Relaxed structures: TiN

In TiN, one N atom in 16 was replaced by O or P. All runs used one cell of 32 atoms, in which the atoms and the lattice relaxed.

O substituting for N in TiN (Fm-3m), 1 in 16, relaxed in r2SCAN (VASP):
{"group": "Im-3m", "cell": {"a": 8.489}, "sites": [["N", "6b", 0, 0, 0.5], ["N", "24h", 0, 0.2487, 0.2487], ["O", "2a", 0, 0, 0], ["Ti", "8c", 0.25, 0.25, 0.25], ["Ti", "12d", 0, 0.25, 0.5], ["Ti", "12e", 0, 0, 0.2619]]}
